Tetragonal PbBi2ZrO6 from first principles

This crystal was built from BaSc2ZrO6 (I-42m; itself made from LaAlO3 by substitution) by replacing Ba by Pb, then replacing Sc by Bi.

How was it computed?
The geometry is from PBEsol (VASP, 520 eV cutoff) under symmetry constraints. Values from the machine-learned potential SevenNet-l3i5 follow a separate relaxation.

Computing times, on virtual CPUs of a shared server
Method | k-points | One run
PBEsol (VASP) | 6×6×6 | not given
rSCAN (GPAW) | 6×6×6 | 12 min on 8 CPUs
SevenNet-l3i5 | n/a | under 1 s on 1 CPU
One run is the wall time to compute the 10-atom cell from scratch, at fixed geometry with those k-points, plus any analysis of its bands, orbitals and charges, which differs between methods.

A machine-learned potential finds that this structure, once disturbed, distorts and gains at least 331 meV per atom. Spin-orbit coupling is left out of the properties listed below, though the crystal holds Bi and Pb.

What does the calculation predict?
Property | PBEsol | SevenNet-l3i5
Band gap (eV) | 0.15 | n/a
Formation energy (eV/atom) | −1.488 | −1.442
Volume per atom (Å³) | 15.74 | 16.27

What is known of its stability?
At 0 K, SevenNet-l3i5 finds it unstable, with imaginary vibration at the zone centre (down to 259i cm⁻¹).

Where are the atoms?
{"space_group": "I-42m (No. 121)", "abc_angstrom": [5.845, 5.845, 9.216], "angles": [90, 90, 90], "sites": [["O", "8i", 0.3401, 0.3401, 0.3295], ["O", "4c", 0, 0.5, 0], ["Bi", "4d", 0, 0.5, 0.25], ["Zr", "2a", 0, 0, 0], ["Pb", "2b", 0, 0, 0.5]]}

Zr has 8 O at 2.05 to 2.92 Å; Bi has 6 O at 2.30 to 2.32 Å.